Trigonal RuAl2Mo2C5 from first principles

This crystal was modelled from WTi2Mo2C5 (R3m; itself made from Ta4WC5 by substitution) by replacing Ti by Al, then replacing W by Ru.

How was it computed?
The geometry is from r2SCAN (VASP, 520 eV cutoff) under symmetry constraints. Values from the machine-learned potential SevenNet-0 follow a separate relaxation.

Computing times, on virtual CPUs of a shared Intel Xeon server
Method | k-points | One run
r2SCAN (VASP) | 11×11×11 | 3 min on 6 CPUs
SCAN+rVV10 (VASP) | 11×11×11 | 4.8 min on 4 CPUs
LAK (VASP) | 11×11×11 | 5.4 min on 4 CPUs
SevenNet-0 | n/a | under 1 s on 1 CPU
One run is the wall time to compute the 10-atom cell from scratch, at fixed geometry with those k-points, plus any analysis of its bands, orbitals and charges, which differs between methods.

A machine-learned potential finds that this structure, once disturbed, distorts and gains at least 45 meV per atom. The formation energy's elemental references include diamond-cubic C. The density of states is a broadened average over interpolated bands, and can be 20% or more from the value at the Fermi level itself.

Where are the atoms?
The crystal is trigonal (R3m). Its primitive cell in POSCAR format:
RuAl2Mo2C5
1.0
1.5147 -2.6236 0
1.5147 2.6236 0
-1.5147 0.8745 12.572
C Al Mo Ru
5 2 2 1
Direct
0.1993 0.5997 0.799
0.0012 0.0006 0.0018
0.8006 0.4003 0.2009
0.3996 0.1998 0.5994
0.6009 0.8004 0.4013
0.1941 0.0971 0.2912
0.4077 0.7039 0.1116
0.6006 0.3003 0.9009
0.7994 0.8997 0.6992
0.9965 0.4982 0.4947

What is known of its stability?
At 0 K, SevenNet-0 finds it unstable, with imaginary vibration at the zone centre (down to 84i cm⁻¹). In r2SCAN it is unstable against its elements.

What does the calculation predict?
Property | Method and value
Formation energy (eV/atom) | r2SCAN gives 0.295, SevenNet-0 gives 0.266
Volume per atom (Å³) | r2SCAN gives 9.99, SevenNet-0 gives 10.38
Density of states at E_F (states/eV per atom) | r2SCAN gives 0.63

It has no band gap in r2SCAN, and the states at the Fermi level are mainly Mo d and Ru d.